Computed properties of Y2GeSiO7 (C2/m)

This crystal was built from Y2GeSiO7 (Cm; itself made from In2Si2O7 by substitution) by rearranging the Si and Ge atoms into a pattern of space group C2/m.

The geometry is from PBEsol (Quantum ESPRESSO, 40 Ry cutoff) under symmetry constraints. Single-point runs followed with the hybrid HSE06@PBE (GPAW). Values from the machine-learned potential SevenNet-l3i5+D3(BJ) follow a separate relaxation.

Computing times, on virtual CPUs of a shared server
Method | k-points | One run
PBEsol (Quantum ESPRESSO) | 3×3×3 | 3.6 min on 4 CPUs
mBJ (VASP) | 3×3×3 | not given
HSE06@PBE (GPAW) | 2×2×2 | not given
SevenNet-l3i5+D3(BJ) | n/a | 1.4 s on 1 CPU
One run is the wall time to compute the 22-atom cell from scratch, at fixed geometry with those k-points, plus any analysis of its bands, orbitals and charges, which differs between methods.

Property | PBEsol | HSE06@PBE | SevenNet-l3i5+D3(BJ)
Band gap (eV) | 4.44 | 6.30 | n/a
Formation energy (eV/atom) | −3.004 | n/a | −2.967
Volume per atom (Å³) | 13.48 | n/a | 13.74
Bulk modulus (GPa) | n/a | n/a | 129

In PBEsol the gap is direct in this ordered cell; the valence edge is mainly O p; the conduction edge is mainly Y s and O s.

At 0 K, SevenNet-l3i5+D3(BJ) finds no imaginary vibration in a supercell of 44 atoms.

data_Y2GeSiO7
_symmetry_space_group_name_H-M 'C2/m'
_symmetry_Int_Tables_number 12
_cell_length_a 10.678
_cell_length_b 9.045
_cell_length_c 6.919
_cell_angle_alpha 90
_cell_angle_beta 117.41
_cell_angle_gamma 90
loop_
_atom_site_label
_atom_site_fract_x
_atom_site_fract_y
_atom_site_fract_z
O1 0.3946 0.3398 0.1343
O2 0.1118 0.3508 0.374
O3 0.2419 0 0.2573
O4 0.6346 0 0.0212
O5 0.1448 0 0.5401
Si1 0.2925 0 0.5201
Ge1 0.7963 0 0.0184
Y1 0 0.3084 0
Y2 0 0.1966 0.5